Orthorhombic Hf2Ti5N7 from first principles

The starting structure is that of TiN (Fm-3m), with 2/7 of the Ti replaced by Hf in one ordered arrangement.

Method
The geometry is from PBEsol (VASP, 520 eV cutoff) under symmetry constraints. Values from the machine-learned potential PET-OMAD-S follow a separate relaxation.

Computing times, on virtual CPUs of a shared server
Method | k-points | One run
PBEsol (VASP) | 11×11×11 | not given
rSCAN (Quantum ESPRESSO) | 11×11×11 | 72 min on 16 CPUs
PET-OMAD-S | n/a | under 1 s on 1 CPU
One run is the wall time to compute the 14-atom cell from scratch, at fixed geometry with those k-points, plus any analysis of its bands, orbitals and charges, which differs between methods.

The density of states is a broadened average over interpolated bands, and can be 20% or more from the value at the Fermi level itself.

Structure
The crystal is orthorhombic (Immm). Its primitive cell in POSCAR format:
Hf2Ti5N7
1.0
0 -3.0411 0
-4.3123 0 0
2.1561 1.5205 -10.6199
N Ti Hf
7 5 2
Direct
0.7117 0.2117 0.4234
0.1379 0.6379 0.2758
0.5691 0.0691 0.1381
0 0.5 0
0.4309 0.9309 0.8619
0.8621 0.3621 0.7242
0.2883 0.7883 0.5766
0.1375 0.1375 0.275
0.569 0.569 0.1379
0 0 0
0.431 0.431 0.8621
0.8625 0.8625 0.725
0.7109 0.7109 0.4218
0.2891 0.2891 0.5782

Properties
Formation energy (eV/atom): PBEsol gives −1.936, PET-OMAD-S gives −1.933
Volume per atom (Å³): PBEsol gives 9.95, PET-OMAD-S gives 9.94
Bulk modulus (GPa): PET-OMAD-S gives 255
Density of states within 0.4 eV of E_F (states/eV per atom): PBEsol gives 0.39

It has no band gap in PBEsol, and the states at the Fermi level are mainly Ti d.

Stability
At 0 K, PET-OMAD-S finds no imaginary vibration in a supercell of 56 atoms.